Monoclinic Ag2SnTe3 from first principles

Ag2SnTe3 was modelled from Ag2GeTe3 (Cc; itself made from Cu2GeSe3 by substitution) by replacing Ge by Sn.

PBEsol: plane-wave DFT (VASP), gave the structure
MACE-MPA-0: machine-learned potential, relaxed for itself

Computing times, on virtual CPUs of a shared server
Method | k-points | One run
PBEsol (VASP) | 5×5×4 | 4.1 min on 8 CPUs
MACE-MPA-0 | n/a | under 1 s on 1 CPU
One run is the wall time to compute the 12-atom cell from scratch, at fixed geometry with those k-points, plus any analysis of its bands, orbitals and charges, which differs between methods.

Property | Method and value
Formation energy (eV/atom) | PBEsol gives −0.077, MACE-MPA-0 gives −0.166
Volume per atom (Å³) | PBEsol gives 32.33, MACE-MPA-0 gives 34.45
Bulk modulus (GPa) | MACE-MPA-0 gives 33

It has no band gap in PBEsol.

At 0 K, MACE-MPA-0 finds no imaginary vibration at the zone centre.

Monoclinic, Cc (No. 9), with a = 7.762 Å, b = 13.543 Å, c = 7.812 Å, β = 109.1°
Sn 4a (0.408, 0.0866, 0.488)
Ag 4a (0.439, 0.5848, 0.015), 4a (0.415, 0.2440, 0.001)
Te 4a (0.032, 0.0861, 0.383), 4a (0.044, 0.2480, 0.869), 4a (0.058, 0.4154, 0.377)

Ag has 4 Te at 2.72 to 2.80 Å; Sn has 4 Te at 2.76 to 2.87 Å.